Relaxed structures: K2TaNbO6

One point defect at a time was put into K2TaNbO6: O vacancy (next to 2 Nb); O vacancy (next to 1 Nb and 1 Ta); K vacancy. The perfect cell has 30 atoms. Its lattice was held, and the atoms relaxed.

A neutral O vacancy (next to 2 Nb) in K2TaNbO6 (P4/mmm), 30-atom cell, spin-polarized, relaxed in PBEsol (Quantum ESPRESSO):
{"group": "P2/m", "cell": {"a": 5.637, "b": 7.973, "c": 8.913, "beta": 108.43}, "sites": [["K", "2l", 0.5, 0.2572, 0.5], ["K", "4o", 0.1622, 0.2575, 0.8301], ["Nb", "1c", 0, 0, 0.5], ["Nb", "2m", 0.3212, 0, 0.1822], ["O", "1a", 0, 0, 0], ["O", "1b", 0, 0.5, 0], ["O", "1e", 0.5, 0.5, 0], ["O", "2k", 0, 0.2497, 0.5], ["O", "2m", 0.1902, 0, 0.346], ["O", "2m", 0.3261, 0, 0.6832], ["O", "2n", 0.1691, 0.5, 0.3318], ["O", "2n", 0.3333, 0.5, 0.6675], ["O", "4o", 0.3371, 0.2462, 0.1595], ["Ta", "1f", 0, 0.5, 0.5], ["Ta", "2n", 0.3344, 0.5, 0.1652]]}

A neutral O vacancy (next to 1 Nb and 1 Ta) in K2TaNbO6 (P4/mmm), 30-atom cell, relaxed in PBEsol (Quantum ESPRESSO) (doubtful: the cell, or its vacuum, may be too small for this result):
{"group": "Cmm2", "cell": {"a": 5.637, "b": 16.912, "c": 7.973}, "sites": [["K", "2b", 0, 0.5, 0.2461], ["K", "2b", 0, 0.5, 0.7523], ["K", "4e", 0, 0.1691, 0.2469], ["K", "4e", 0, 0.1696, 0.7525], ["Nb", "2a", 0, 0, 0.0085], ["Nb", "4e", 0, 0.3329, 0.998], ["O", "2a", 0, 0, 0.2515], ["O", "4c", 0.25, 0.25, 0.0049], ["O", "4c", 0.25, 0.25, 0.4954], ["O", "4e", 0, 0.331, 0.7492], ["O", "4e", 0, 0.3391, 0.2516], ["O", "8f", 0.2455, 0.0817, 0.9889], ["O", "8f", 0.2458, 0.0817, 0.5118], ["Ta", "2a", 0, 0, 0.4899], ["Ta", "4e", 0, 0.333, 0.5009]]}

A neutral K vacancy in K2TaNbO6 (P4/mmm), 30-atom cell, spin-polarized, relaxed in PBEsol (Quantum ESPRESSO):
{"group": "Cmm2", "cell": {"a": 5.637, "b": 16.912, "c": 7.973}, "sites": [["K", "2b", 0, 0.5, 0.2466], ["K", "4e", 0, 0.166, 0.7492], ["K", "4e", 0, 0.1675, 0.2472], ["Nb", "2a", 0, 0, 0.9892], ["Nb", "4e", 0, 0.3351, 0.9939], ["O", "2a", 0, 0, 0.2527], ["O", "2a", 0, 0, 0.7519], ["O", "4c", 0.25, 0.25, 0.0017], ["O", "4c", 0.25, 0.25, 0.5026], ["O", "4e", 0, 0.3316, 0.7521], ["O", "4e", 0, 0.333, 0.2522], ["O", "8f", 0.2475, 0.0841, 0.0048], ["O", "8f", 0.2477, 0.0841, 0.4999], ["Ta", "2a", 0, 0, 0.496], ["Ta", "4e", 0, 0.3349, 0.4977]]}
